Computed properties of MoWN4 (P-6m2)

MoWN4 was modelled from MoN2 (P-6m2) by making a 1 + 1 superlattice of Mo and W (0001) planes.

We optimised the atoms and lattice with plane-wave HSE06 in VASP, keeping the symmetry. We then ran RPA@r2SCAN (VASP) on the result. For comparison we relaxed it with r2SCAN (VASP) and the machine-learned potential PET-OMAD-S.

Computing times, on virtual CPUs of a shared Intel Xeon server
Method | k-points | One run
HSE06 (VASP) | 5×5×2 | not given
r2SCAN (VASP) | 11×11×4 | not given
SCAN (VASP) | 11×11×4 | not given
DSH (VASP) | 6×6×2 | not given
RPA@r2SCAN (VASP) | n/a | not given
PET-OMAD-S | n/a | under 1 s on 1 CPU
PBEsol+DMFT (w2dynamics) | 18×18×6 | 13 min on 8 CPUs
One run is the wall time to compute the 6-atom cell from scratch, at fixed geometry with those k-points, plus any analysis of its bands, orbitals and charges, which differs between methods. One run of DSH (VASP) leaves out the run for its permittivity. Semilocal runs correct the energies, forces and stresses of HSE06 (VASP) for a coarse k-mesh, and a single run's time leaves them out. The RPA's time for a cell covers about twenty starts of its program, on the primitive cell and several k-meshes, which count as one run. DMFT's k-points and times are for primitive cells, which can have fewer atoms, and one run covers its bands and all the iterations of its loop.

Spin-orbit coupling is left out of the properties listed below, though the crystal holds W. The RPA's numerical error is about 5 meV per atom in a crystal with a clear gap and 15 in one without, or at times three times that, so it doesn't resolve smaller differences. The HSE06 k-mesh is coarse, which can put its gap about 0.05 eV off.

Hexagonal, P-6m2 (No. 187), with a = 2.893 Å, c = 7.726 Å
N 2g (0, 0, 0.160), 2g (0, 0, 0.341)
W 1e (2/3, 1/3, 0)
Mo 1f (2/3, 1/3, 1/2)

Mo has 6 N at 2.07 Å; W has 6 N at 2.08 Å.

Property | Method and value
Band gap (eV) | HSE06 gives 1.35, r2SCAN gives 1.12
Formation energy (eV/atom) | HSE06 gives −0.330, r2SCAN gives −0.417, RPA@r2SCAN gives −0.203, PET-OMAD-S gives −0.484
Volume per atom (Å³) | HSE06 gives 9.33, r2SCAN gives 9.53, PET-OMAD-S gives 9.37
Bulk modulus (GPa) | PET-OMAD-S gives 341
Harmonic-mean electron mass (m_e) | r2SCAN gives 0.765
Harmonic-mean hole mass (m_e) | r2SCAN gives 0.42
Shear modulus (GPa) | PET-OMAD-S gives 197
Debye temperature from elasticity (K) | PET-OMAD-S gives 700

In HSE06 the gap is direct in this ordered cell. Dynamical mean-field theory (PBEsol+DMFT in w2dynamics; U = 3.7 eV and J = 0.53 eV on Mo d; a static U of 6 eV on N p) describes the paramagnet at 600 K. Such results depend on U and J, and a gap is typically 0.6 eV off. The paramagnet is an insulator, whose states are 33% Mo d just below the gap and 56% just above. It has a gap of about 1.2 eV and no large unscreened d moment.

At 0 K, PBEsol in the program Quantum ESPRESSO finds no imaginary vibration at the zone centre.